Relaxed structures: Gd2O2Te

Films of Gd2O2Te with (101) faces were cut to different thicknesses. Each has the bulk's composition, and bare surfaces. The in-plane lattice was held at the bulk's, and all atoms relaxed.

Gd2O2Te (I4/mmm), spin-polarized, relaxed in PBEsol (VASP):
{"group": "I4/mmm", "cell": {"a": 3.925, "c": 12.44}, "sites": [["Gd", "4e", 0, 0, 0.3399], ["O", "4d", 0, 0.5, 0.25], ["Te", "2a", 0, 0, 0]]}

Gd2O2Te (I4/mmm), spin-polarized, relaxed in r2SCAN (VASP):
{"group": "I4/mmm", "cell": {"a": 3.964, "c": 12.608}, "sites": [["Gd", "4e", 0, 0, 0.339], ["O", "4d", 0, 0.5, 0.25], ["Te", "2a", 0, 0, 0]]}

The (101) surface of Gd2O2Te (I4/mmm), 3.7 Å film, spin-polarized, relaxed in PBEsol (VASP):
5
Lattice="3.9259 0 0 -1.963 6.5233 0 0 0 15.5453" pbc="T T F"
O 0 2.025 6.745
Gd 1.963 1.003 6.996
Te 1.963 5.34 7.773
Gd 0 3.155 8.549
O 1.963 2.133 8.8

The (101) surface of Gd2O2Te (I4/mmm), 3.7 Å film, spin-polarized, relaxed in r2SCAN (VASP):
5
Lattice="3.9646 0 0 -1.9823 6.6082 0 0 0 15.5453" pbc="T T F"
O 0 2.041 6.743
Gd 1.982 1.016 7.005
Te 1.982 5.41 7.773
Gd 0 3.196 8.541
O 1.982 2.171 8.802

The (101) surface of Gd2O2Te (I4/mmm), 11.2 Å film, spin-polarized, relaxed in PBEsol (VASP):
15
Lattice="3.9259 0 0 -1.963 6.5233 0 0 0 23.0334" pbc="T T F"
Gd 1.963 0.92 6.75
O 0 1.91 6.757
Te 1.963 5.176 7.773
O 1.963 1.675 8.725
Gd 0 2.762 8.889
Gd 1.963 0.041 10.323
O 0 1.174 10.553
Te 1.963 4.158 11.517
O 1.963 0.618 12.48
Gd 0 1.751 12.711
Gd 0 5.553 14.144
O 0 0.116 14.308
Te 1.963 3.139 15.26
Gd 0 0.872 16.284
O 0 6.405 16.276

The (101) surface of Gd2O2Te (I4/mmm), 11.2 Å film, spin-polarized, relaxed in r2SCAN (VASP):
15
Lattice="3.9646 0 0 -1.9823 6.6082 0 0 0 23.0334" pbc="T T F"
Gd 1.982 0.922 6.713
O 0 1.91 6.723
Te 1.982 5.22 7.696
O 1.982 1.684 8.7
Gd 0 2.78 8.853
Gd 1.982 0.048 10.32
O 0 1.181 10.544
Te 1.982 4.212 11.517
O 1.982 0.634 12.489
Gd 0 1.767 12.714
Gd 0 5.644 14.181
O 0 0.131 14.334
Te 1.982 3.204 15.337
Gd 0 0.893 16.321
O 0 6.513 16.311
